Computed properties of CuAlAsI (Cc)

This crystal was derived from CuInAsI (Cc; itself made from CuInSe2 by substitution) by replacing In by Al.

Method
We optimised the atoms and lattice with plane-wave PBEsol in GPAW, keeping the symmetry. For comparison we relaxed it with the machine-learned potential MACE-MPA-0.

Computing times, on virtual CPUs of a shared server
Method | k-points | One run
PBEsol (GPAW) | 7×7×6 | 2.8 min on 4 CPUs
MACE-MPA-0 | n/a | under 1 s on 1 CPU
One run is the wall time to compute the 8-atom cell from scratch, at fixed geometry with those k-points, plus any analysis of its bands, orbitals and charges, which differs between methods.

Spin-orbit coupling is left out of the properties listed below, though the crystal holds I. The formation energy's elemental references include the I2 molecule.

Structure
Monoclinic, Cc (No. 9), with a = 8.313 Å, b = 8.282 Å, c = 7.096 Å, β = 124.1°
Cu 4a (0.410, 0.355, 0.499)
As 4a (0.245, 0.140, 0.251)
Al 4a (0.345, 0.088, 0)
I 4a (0.250, 0.627, 1/4)

Al has 2 As at 2.39 and 2 I at 2.79 to 2.81 Å; Cu has 2 As at 2.32 to 2.33 and 2 I at 2.71 to 2.77 Å.

Stability
At 0 K, MACE-MPA-0 finds no imaginary vibration in a supercell of 64 atoms.

Properties
Property | PBEsol | MACE-MPA-0
Band gap (eV) | 0.77 | n/a
Formation energy (eV/atom) | −0.203 | −0.237
Volume per atom (Å³) | 25.29 | 26.51
Bulk modulus (GPa) | n/a | 40
Harmonic-mean electron mass (m_e) | 0.102 | n/a
Harmonic-mean hole mass (m_e) | 0.42 | n/a

In PBEsol the gap is indirect; the valence edge is mainly Cu d and As p. Local-orbital RPBE in the program SIESTA disagrees on the volume per atom, giving 28.85 Å³.